Relaxed structures: VPt2

Films of VPt2 with (010) faces were cut to different thicknesses. Each has the bulk's composition, and bare surfaces. The in-plane lattice was held at the bulk's, and all atoms relaxed.

The (010) surface of VPt2 (Immm), 3.8 Å film, relaxed in PBE (Quantum ESPRESSO):
6
Lattice="8.4161 0 0 0 2.7411 0 0 0 14.9112" pbc="T T F"
Pt 1.966 1.371 6.233
Pt 6.45 1.371 6.233
V 0 0 7.171
V 4.208 1.371 7.74
Pt 2.242 0 8.678
Pt 6.174 0 8.678

The (010) surface of VPt2 (Immm), 5.7 Å film, relaxed in PBE (Quantum ESPRESSO):
9
Lattice="8.4161 0 0 0 2.7411 0 0 0 16.8223" pbc="T T F"
Pt 1.38 1.371 6.523
Pt 7.037 1.371 6.523
V 4.208 1.371 6.644
V 0 0 8.411
Pt 2.859 0 8.411
Pt 5.558 0 8.411
V 4.208 1.371 10.178
Pt 1.38 1.371 10.3
Pt 7.037 1.371 10.3

The (010) surface of VPt2 (Immm), 7.6 Å film, relaxed in PBE (Quantum ESPRESSO):
12
Lattice="8.4161 0 0 0 2.7411 0 0 0 18.7335" pbc="T T F"
Pt 1.424 1.371 6.493
Pt 6.993 1.371 6.493
V 4.208 1.371 6.675
V 0 0 8.328
Pt 2.869 0 8.439
Pt 5.547 0 8.439
Pt 1.339 1.371 10.294
Pt 7.077 1.371 10.294
V 4.208 1.371 10.406
V 0 0 12.059
Pt 2.785 0 12.24
Pt 5.632 0 12.24

The (010) surface of VPt2 (Immm), 9.6 Å film, relaxed in PBE (Quantum ESPRESSO):
15
Lattice="8.4161 0 0 0 2.7411 0 0 0 20.6447" pbc="T T F"
Pt 1.406 1.371 6.489
Pt 7.01 1.371 6.489
V 4.208 1.371 6.676
V 0 0 8.333
Pt 2.852 0 8.428
Pt 5.564 0 8.428
Pt 1.332 1.371 10.322
V 4.208 1.371 10.322
Pt 7.084 1.371 10.322
Pt 2.852 0 12.217
Pt 5.564 0 12.217
V 0 0 12.311
V 4.208 1.371 13.969
Pt 1.406 1.371 14.156
Pt 7.01 1.371 14.156
